Relaxed structures: TiMo6

Films of TiMo6 were cut with (100) or (110) faces. Each has the bulk's composition, and bare surfaces. Indices refer to the conventional cell of the ordered crystal (C2/m). On the cubic axes of the simpler crystal in which Ti and Mo aren't told apart, (100) is of the type {211} and (110) is of the type {431}. The in-plane lattice was held at the bulk's, and all atoms relaxed.

TiMo6 (C2/m), relaxed in r2SCAN:
{"group": "C2/m", "cell": {"a": 18.031, "b": 4.44, "c": 2.751, "beta": 96.04}, "sites": [["Mo", "4i", 0.0718, 0.5, 0.2026], ["Mo", "4i", 0.1429, 0, 0.9373], ["Mo", "4i", 0.2155, 0.5, 0.6434], ["Ti", "2c", 0, 0, 0.5]]}

The (100) surface of TiMo6 (C2/m), 8.9 Å film, relaxed in PBEsol:
7
Lattice="4.4123 0 0 0 2.7257 0 0 0 20.6736" pbc="T T F"
Mo 0 0.514 6.72
Mo 2.206 2.282 7.776
Mo 0 1.33 9.056
Ti 2.206 0.428 10.337
Mo 0 2.252 11.618
Mo 2.206 1.299 12.898
Mo 0 0.342 13.954

The (100) surface of TiMo6 (C2/m), 8.9 Å film, relaxed in r2SCAN:
7
Lattice="4.4395 0 0 0 2.7509 0 0 0 20.6736" pbc="T T F"
Mo 0 0.528 6.698
Mo 2.22 2.306 7.763
Mo 0 1.348 9.04
Ti 2.22 0.432 10.337
Mo 0 2.267 11.634
Mo 2.22 1.309 12.91
Mo 0 0.336 13.975

The (110) surface of TiMo6 (C2/m), 8.6 Å film, relaxed in PBEsol:
14
Lattice="2.7257 0.0001 0 -0.9346 9.1781 0 0 0 20.9523" pbc="T T F"
Mo 0.393 0.846 6.695
Mo 1.272 3.199 7.212
Mo -0.501 5.611 7.782
Ti 0.457 8.075 8.275
Mo 2.3 1.379 8.97
Mo 0.423 3.868 9.527
Mo 1.363 6.37 10.152
Mo -0.507 8.805 10.801
Mo 1.368 2.129 11.425
Mo 2.216 4.617 11.982
Ti 0.4 7.1 12.678
Mo 2.292 0.386 13.17
Mo 0.519 2.798 13.74
Mo 1.398 5.151 14.257

The (110) surface of TiMo6 (C2/m), 8.6 Å film, relaxed in r2SCAN:
14
Lattice="2.7509 -0.001 0 -0.9467 9.2372 0 0 0 20.9523" pbc="T T F"
Mo 0.381 0.861 6.676
Mo 1.271 3.23 7.197
Mo -0.522 5.658 7.766
Ti 0.455 8.129 8.26
Mo 2.322 1.391 8.956
Mo 0.427 3.889 9.518
Mo 1.381 6.406 10.148
Mo -0.523 8.866 10.804
Mo 1.378 2.145 11.435
Mo 2.235 4.642 11.996
Ti 0.404 7.142 12.692
Mo 2.328 0.377 13.187
Mo 0.534 2.805 13.755
Mo 1.425 5.173 14.277
